Tetragonal CaLa2Ga3 from first principles

The starting structure is a calculated one from the Alexandria database (agm005782447).

Method
The geometry is from r2SCAN (our DFT code, 500 eV cutoff) under symmetry constraints. Values from the hybrid HSE06 (our DFT code) and PBEsol (our DFT code) follow a separate relaxation.

Computing times, on virtual CPUs of a shared AMD EPYC server
Method | k-points | One run
r2SCAN (our DFT code) | 10×10×3 | 46 s on 1 CPU
r2SCAN (VASP) | 10×10×3 | not given
PBEsol (our DFT code) | 10×10×3 | 27 s on 1 CPU
HSE06 (our DFT code) | 8×8×3 | 47 s on 4 CPUs
sX-LDA (VASP) | 10×10×4 | not given
One run is the wall time to compute the 6-atom cell from scratch, at fixed geometry with those k-points, plus any analysis of its bands, orbitals and charges, which differs between methods. sX-LDA (VASP) takes its exact exchange from every second k-point along each axis.

HSE06 tends to make a metal's bands too wide and its moments too large, so a GGA is often nearer to measurement. The density of states is a broadened average over interpolated bands, and can be 20% or more from the value at the Fermi level itself.

Structure
data_CaLa2Ga3
_symmetry_space_group_name_H-M 'P4/mmm'
_symmetry_Int_Tables_number 123
_cell_length_a 3.711
_cell_length_b 3.711
_cell_length_c 11.341
_cell_angle_alpha 90
_cell_angle_beta 90
_cell_angle_gamma 90
loop_
_atom_site_label
_atom_site_fract_x
_atom_site_fract_y
_atom_site_fract_z
Ca1 0 0 0
Ga1 0.5 0.5 0.5
Ga2 0.5 0.5 0.1539
La1 0 0 0.3262

Properties
Property | Method and value
Formation energy (eV/atom) | r2SCAN gives −0.568, HSE06 gives −0.550, PBEsol gives −0.516
Volume per atom (Å³) | r2SCAN gives 26.02, HSE06 gives 26.20, PBEsol gives 24.86
Bulk modulus (GPa) | HSE06 gives 48, PBEsol gives 51
Density of states at E_F (states/eV per atom) | r2SCAN gives 0.68, HSE06 gives 0.57, PBEsol gives 0.81
Shear modulus (GPa) | HSE06 gives 29, PBEsol gives 26

It has no band gap in r2SCAN, and the states at the Fermi level are mainly La d and Ga p. It has none in HSE06 or sX-LDA either. WC in the program GPAW has no result, as it didn't converge within the allowed steps. r2SCAN+D3(BJ) in the program GPAW has no result, as it didn't converge within the allowed steps.

Stability
At 0 K, r2SCAN finds no imaginary vibration at the zone centre.